Relaxed structures: YSc5N6

Biaxial strain was applied to YSc5N6 in the (0001) plane. Positive strain is tensile. Indices refer to the conventional cell of the ordered crystal (P-3m1). On the cubic axes of the simpler crystal in which Sc and Y aren't told apart, (0001) is of the type {111}. The atoms and the rest of the lattice relaxed, so that the only stress is the imposed one.

YSc5N6 (P-3m1), relaxed in PBEsol (VASP):
{"group": "P-3m1", "cell": {"a": 3.209, "c": 15.724}, "sites": [["N", "2c", 0, 0, 0.2553], ["N", "2d", "1/3", "2/3", 0.4184], ["N", "2d", "1/3", "2/3", 0.9078], ["Sc", "1b", 0, 0, 0.5], ["Sc", "2d", "1/3", "2/3", 0.1738], ["Sc", "2d", "1/3", "2/3", 0.6631], ["Y", "1a", 0, 0, 0]]}

YSc5N6 (P-3m1), -2.4% biaxial strain in the (0001) plane, relaxed in PBEsol (VASP):
{"group": "P-3m1", "cell": {"a": 3.132, "c": 15.903}, "sites": [["N", "2c", 0, 0, 0.2554], ["N", "2d", "1/3", "2/3", 0.4185], ["N", "2d", "1/3", "2/3", 0.9075], ["Sc", "1b", 0, 0, 0.5], ["Sc", "2d", "1/3", "2/3", 0.1739], ["Sc", "2d", "1/3", "2/3", 0.6631], ["Y", "1a", 0, 0, 0]]}

YSc5N6 (P-3m1), -1.2% biaxial strain in the (0001) plane, relaxed in PBEsol (VASP):
{"group": "P-3m1", "cell": {"a": 3.171, "c": 15.813}, "sites": [["N", "2c", 0, 0, 0.2554], ["N", "2d", "1/3", "2/3", 0.4185], ["N", "2d", "1/3", "2/3", 0.9077], ["Sc", "1b", 0, 0, 0.5], ["Sc", "2d", "1/3", "2/3", 0.1739], ["Sc", "2d", "1/3", "2/3", 0.6631], ["Y", "1a", 0, 0, 0]]}

YSc5N6 (P-3m1), +1.2% biaxial strain in the (0001) plane, relaxed in PBEsol (VASP):
{"group": "P-3m1", "cell": {"a": 3.248, "c": 15.637}, "sites": [["N", "2c", 0, 0, 0.2553], ["N", "2d", "1/3", "2/3", 0.4184], ["N", "2d", "1/3", "2/3", 0.908], ["Sc", "1b", 0, 0, 0.5], ["Sc", "2d", "1/3", "2/3", 0.1738], ["Sc", "2d", "1/3", "2/3", 0.6631], ["Y", "1a", 0, 0, 0]]}

YSc5N6 (P-3m1), +2.4% biaxial strain in the (0001) plane, relaxed in PBEsol (VASP):
{"group": "P-3m1", "cell": {"a": 3.286, "c": 15.549}, "sites": [["N", "2c", 0, 0, 0.2552], ["N", "2d", "1/3", "2/3", 0.4184], ["N", "2d", "1/3", "2/3", 0.9081], ["Sc", "1b", 0, 0, 0.5], ["Sc", "2d", "1/3", "2/3", 0.1738], ["Sc", "2d", "1/3", "2/3", 0.6632], ["Y", "1a", 0, 0, 0]]}

YSc5N6 (P-3m1), +2.4% biaxial strain in the (0001) plane, other dimensions held, relaxed in PBEsol (VASP):
{"group": "P-3m1", "cell": {"a": 3.286, "c": 15.724}, "sites": [["N", "2c", 0, 0, 0.2551], ["N", "2d", "1/3", "2/3", 0.4184], ["N", "2d", "1/3", "2/3", 0.9083], ["Sc", "1b", 0, 0, 0.5], ["Sc", "2d", "1/3", "2/3", 0.1737], ["Sc", "2d", "1/3", "2/3", 0.6632], ["Y", "1a", 0, 0, 0]]}
